Relaxed structures: AgInSn

In AgInSn, every Sn atom was replaced by Ga, Sb or Au. Each began in the structure of AgInSn, and the atoms and the lattice relaxed within its symmetry.

AgInSn (Ima2), relaxed in r2SCAN (our DFT code):
{"group": "Ima2", "cell": {"a": 5.805, "b": 6.902, "c": 6.873}, "sites": [["Ag", "4a", 0, 0, 0.9988], ["In", "4b", 0.25, 0.6595, 0.1589], ["Sn", "4b", 0.25, 0.154, 0.3462]]}

AgInSn (Ima2), relaxed in LDA (SIESTA):
{"group": "Ima2", "cell": {"a": 5.694, "b": 6.802, "c": 6.773}, "sites": [["Ag", "4a", 0, 0, 0.9981], ["In", "4b", 0.25, 0.6599, 0.1591], ["Sn", "4b", 0.25, 0.1532, 0.3467]]}

AgInGa (Ima2), relaxed in r2SCAN (our DFT code):
{"group": "Ima2", "cell": {"a": 5.522, "b": 6.735, "c": 6.525}, "sites": [["Ag", "4a", 0, 0, 0.0191], ["Ga", "4b", 0.25, 0.175, 0.3458], ["In", "4b", 0.25, 0.6371, 0.139]]}

AgInGa (Ima2), relaxed in LDA (SIESTA):
{"group": "Ima2", "cell": {"a": 5.43, "b": 6.589, "c": 6.46}, "sites": [["Ag", "4a", 0, 0, 0.0162], ["Ga", "4b", 0.25, 0.1686, 0.3454], ["In", "4b", 0.25, 0.6385, 0.1423]]}

AgInSb (Ima2), relaxed in r2SCAN (our DFT code):
{"group": "Ima2", "cell": {"a": 5.809, "b": 6.986, "c": 6.979}, "sites": [["Ag", "4a", 0, 0, 0.0016], ["In", "4b", 0.25, 0.6569, 0.1567], ["Sb", "4b", 0.25, 0.1612, 0.3456]]}

AgInSb (Ima2), relaxed in LDA (SIESTA):
{"group": "Ima2", "cell": {"a": 5.679, "b": 6.894, "c": 6.862}, "sites": [["Ag", "4a", 0, 0, 0.9989], ["In", "4b", 0.25, 0.6597, 0.1593], ["Sb", "4b", 0.25, 0.1562, 0.3458]]}

AgInAu (Ima2), relaxed in r2SCAN (our DFT code):
{"group": "Ima2", "cell": {"a": 5.602, "b": 7.917, "c": 5.317}, "sites": [["Ag", "4a", 0, 0, 0.0295], ["Au", "4b", 0.25, 0.1945, 0.4126], ["In", "4b", 0.25, 0.6429, 0.0618]]}

AgInAu (Ima2), relaxed in LDA (SIESTA):
{"group": "Ima2", "cell": {"a": 5.464, "b": 7.748, "c": 5.27}, "sites": [["Ag", "4a", 0, 0, 0.0305], ["Au", "4b", 0.25, 0.1972, 0.3994], ["In", "4b", 0.25, 0.6423, 0.0741]]}

AgInGa (Ima2), held on the lattice of AgInSn, relaxed in PBEsol (our DFT code):
{"group": "Ima2", "cell": {"a": 5.728, "b": 6.845, "c": 6.813}, "sites": [["Ag", "4a", 0, 0, 0.0172], ["Ga", "4b", 0.25, 0.1703, 0.341], ["In", "4b", 0.25, 0.6391, 0.1457]]}

AgInGa (Ima2), held on the lattice of AgInSn, relaxed in r2SCAN (our DFT code):
{"group": "Ima2", "cell": {"a": 5.806, "b": 6.901, "c": 6.873}, "sites": [["Ag", "4a", 0, 0, 0.0208], ["Ga", "4b", 0.25, 0.1756, 0.3405], ["In", "4b", 0.25, 0.6349, 0.1426]]}

AgInGa (Ima2), held on the lattice of AgInSn, relaxed in LDA (SIESTA):
{"group": "Ima2", "cell": {"a": 5.693, "b": 6.803, "c": 6.773}, "sites": [["Ag", "4a", 0, 0, 0.0154], ["Ga", "4b", 0.25, 0.1671, 0.3418], ["In", "4b", 0.25, 0.6402, 0.1466]]}
